Computed properties of Mg6ZnSi (Pm-3)

Mg6ZnSi was modelled from Mg6ZnAl (Pm-3) by replacing Al by Si.

Method
Structure relaxed by r2SCAN in our DFT code. Relaxed separately: the hybrid HSE06 (our DFT code) and PBEsol (our DFT code).

Computing times, on virtual CPUs of a shared AMD EPYC server
Method | k-points | One run
r2SCAN (our DFT code) | 7×7×7 | 31 s on 1 CPU
PBEsol (our DFT code) | 7×7×7 | 20 s on 1 CPU
MS-PBEl (VASP) | 7×7×7 | not given
HSE06 (our DFT code) | 6×6×6 | 26 s on 4 CPUs
One run is the wall time to compute the 8-atom cell from scratch, at fixed geometry with those k-points, plus any analysis of its bands, orbitals and charges, which differs between methods.

The resistivity is only the part that phonons cause in a perfect, ordered crystal, by the Boltzmann equation with harmonic phonons and no thermal expansion. In tests, half of 74 compounds measured 1.1 to 2 times r2SCAN's value, or 1.2 to 2.1 times PBEsol's, in part from their defects. A quarter measured more, carbides often several times as much, and a few about a third less than was computed. HSE06 tends to make a metal's bands too wide and its moments too large, so a GGA is often nearer to measurement.

Properties
Property | Method and value
Formation energy (eV/atom) | r2SCAN gives 0.041, HSE06 gives 0.035, PBEsol gives 0.023
Volume per atom (Å³) | r2SCAN gives 19.67, HSE06 gives 20.00, PBEsol gives 19.58
Resistivity from phonons at 300 K (mean over directions), in μΩ cm | r2SCAN gives 20.1, PBEsol gives 20.0
Bulk modulus (GPa) | HSE06 gives 46, PBEsol gives 46

It has no band gap in r2SCAN. It has none in HSE06 either.

Stability
At 0 K, r2SCAN finds no imaginary vibration in a supercell of 64 atoms. In r2SCAN it is unstable against its elements.

Structure
The crystal is cubic (Pm-3). Its primitive cell in POSCAR format:
Mg6ZnSi
1.0
5.3985 0 0
0 5.3985 0
0 0 5.3985
Mg Si Zn
6 1 1
Direct
0.2497 0 0.5
0.7503 0 0.5
0.5 0.2497 0
0.5 0.7503 0
0 0.5 0.2497
0 0.5 0.7503
0.5 0.5 0.5
0 0 0